Relaxed structures: V2Ru

In V2Ru, every Ru atom was replaced by Fe or Os. Each began in the structure of V2Ru, and the atoms and the lattice relaxed within its symmetry.

V2Ru (P-3m1), relaxed in PBEsol (VASP):
{"group": "P-3m1", "cell": {"a": 4.115, "c": 2.66}, "sites": [["Ru", "1a", 0, 0, 0], ["V", "2d", "1/3", "2/3", 0.3382]]}

V2Ru (P-3m1), relaxed in SOGGA11 (VASP):
{"group": "P-3m1", "cell": {"a": 4.195, "c": 2.725}, "sites": [["Ru", "1a", 0, 0, 0], ["V", "2d", "1/3", "2/3", 0.3326]]}

V2Ru (P-3m1), relaxed in r2SCAN (GPAW):
{"group": "P-3m1", "cell": {"a": 4.148, "c": 2.695}, "sites": [["Ru", "1a", 0, 0, 0], ["V", "2d", "1/3", "2/3", 0.3363]]}

V2Fe (P-3m1), relaxed in PBEsol (VASP):
{"group": "P-3m1", "cell": {"a": 3.993, "c": 2.548}, "sites": [["Fe", "1a", 0, 0, 0], ["V", "2d", "1/3", "2/3", 0.3336]]}

V2Fe (P-3m1), relaxed in SOGGA11 (VASP):
{"group": "P-3m1", "cell": {"a": 4.121, "c": 2.638}, "sites": [["Fe", "1a", 0, 0, 0], ["V", "2d", "1/3", "2/3", 0.3285]]}

V2Fe (P-3m1), relaxed in r2SCAN (GPAW) (doubtful: a missing or small moment may come from starting with too little spin, or none):
{"group": "P-3m1", "cell": {"a": 4.031, "c": 2.587}, "sites": [["Fe", "1a", 0, 0, 0], ["V", "2d", "1/3", "2/3", 0.33]]}

V2Os (P-3m1), relaxed in PBEsol (VASP):
{"group": "P-3m1", "cell": {"a": 4.142, "c": 2.659}, "sites": [["Os", "1a", 0, 0, 0], ["V", "2d", "1/3", "2/3", 0.3399]]}

V2Os (P-3m1), relaxed in SOGGA11 (VASP):
{"group": "P-3m1", "cell": {"a": 4.223, "c": 2.717}, "sites": [["Os", "1a", 0, 0, 0], ["V", "2d", "1/3", "2/3", 0.335]]}

V2Fe (P-3m1), held on the lattice of V2Ru, spin-polarized, relaxed in PBEsol (VASP):
{"group": "P-3m1", "cell": {"a": 4.115, "c": 2.66}, "sites": [["Fe", "1a", 0, 0, 0], ["V", "2d", "1/3", "2/3", 0.3287]]}

V2Fe (P-3m1), held on the lattice of V2Ru, spin-polarized, relaxed in SOGGA11 (VASP):
{"group": "P-3m1", "cell": {"a": 4.195, "c": 2.725}, "sites": [["Fe", "1a", 0, 0, 0], ["V", "2d", "1/3", "2/3", 0.3259]]}

V2Fe (P-3m1), held on the lattice of V2Ru, spin-polarized, relaxed in r2SCAN (GPAW) (doubtful):
{"group": "P-3m1", "cell": {"a": 4.148, "c": 2.695}, "sites": [["Fe", "1a", 0, 0, 0], ["V", "2d", "1/3", "2/3", 0.3246]]}
